Computed properties of HfVRuN3 (P3m1)

HfVRuN3 was derived from HfTiMoN3 (P3m1; itself made from TiN by substitution) by replacing Mo by Ru, then replacing Ti by V.

Method
We optimised the atoms and lattice with plane-wave PBEsol in VASP, keeping the symmetry. For comparison we relaxed it with the machine-learned potential PET-OMat-S.

Computing times, on virtual CPUs of a shared server
Method | k-points | One run
PBEsol (VASP) | 13×13×5 | 3.7 min on 1 CPU
rSCAN (VASP) | 13×13×5 | 7.7 min on 2 CPUs
PET-OMat-S | n/a | under 1 s on 1 CPU
One run is the wall time to compute the 6-atom cell from scratch, at fixed geometry with those k-points, plus any analysis of its bands, orbitals and charges, which differs between methods.

A machine-learned potential finds that this structure, once disturbed, distorts and gains at least 11 meV per atom. The properties listed below are for a state without spin. A further run found that under PBEsol a magnetic state lies lower, so the missing moment comes from the set-up and isn't that functional's prediction. The density of states is a broadened average over interpolated bands, and can be 20% or more from the value at the Fermi level itself.

Structure
The crystal is trigonal (P3m1). Its primitive cell in fractional coordinates:
a, b, c = 3.139, 3.139, 6.881 Å; α, β, γ = 90°, 90°, 120°
N 0 0 0.5153
N 0.6667 0.3333 0.1527
N 0.3333 0.6667 0.8442
V 0.6667 0.3333 0.6744
Ru 0 0 0.9858
Hf 0.3333 0.6667 0.3277

Properties
Property | PBEsol | PET-OMat-S
Formation energy (eV/atom) | −0.852 | −0.737
Volume per atom (Å³) | 9.79 | 10.20
Density of states at E_F (states/eV per atom) | 0.54 | n/a

It has no band gap in PBEsol, and the states at the Fermi level are mainly V d and Ru d.

Stability
At 0 K, PET-OMat-S finds it unstable, with imaginary vibration at the zone centre (down to 65i cm⁻¹).